Zr6SnPb (P-3m1)

This crystal was derived from Ti3Sn (P63/mmc) by replacing Ti by Zr, then making a 2 + 2 superlattice of Sn and Pb (0001) planes.

VASP relaxed the cell in r2SCAN, with PBE PAW potentials (Zr_sv, Sn_d, Pb_d), a 450 eV cutoff, Gaussian smearing of 0.1 eV. That geometry also served for r2SCAN-L (VASP). A copy was also relaxed with PBEsol (Quantum ESPRESSO) and the machine-learned potential PET-OMat-S.

Computing times, on virtual CPUs of a shared Intel Xeon server
Method | k-points | One run
r2SCAN (VASP) | 6×6×3 | not given
r2SCAN (GPAW) | 6×6×3 | 46 min on 8 CPUs
PBEsol (Quantum ESPRESSO) | 6×6×3 | not given
r2SCAN-L (VASP) | 6×6×3 | not given
PET-OMat-S | n/a | under 1 s on 1 CPU
One run is the wall time to compute the 16-atom cell from scratch, at fixed geometry with those k-points, plus any analysis of its bands, orbitals and charges, which differs between methods.

A machine-learned potential finds that this structure, once disturbed, distorts and gains at least 11 meV per atom. r2SCAN-L is an orbital-free form of r2SCAN, which takes the density's Laplacian in place of the kinetic energy density. The density of states is a broadened average over interpolated bands, and can be 20% or more from the value at the Fermi level itself. The k-mesh alone can make changes of about 3% in the density of states, so its trend here is hardly resolved.

Trigonal, P-3m1 (No. 164), with a = 6.334 Å, c = 10.410 Å
Zr 6i (0.3340, 0.1670, 0.1273), 6i (0.1674, 0.3348, 0.3770)
Pb 2d (1/3, 2/3, 0.1242)
Sn 2d (2/3, 1/3, 0.3747)

Formation energy (eV/atom): r2SCAN gives −0.307, PBEsol gives −0.319, PET-OMat-S gives −0.256
Volume per atom (Å³): r2SCAN gives 22.60, PBEsol gives 21.77, PET-OMat-S gives 22.65
Density of states within 0.4 eV of E_F (states/eV per atom): r2SCAN gives 0.90, PBEsol gives 0.97, r2SCAN-L gives 0.98

It has no band gap in r2SCAN, and the states at the Fermi level are mainly Zr d.

At 0 K, PET-OMat-S finds it unstable against strain.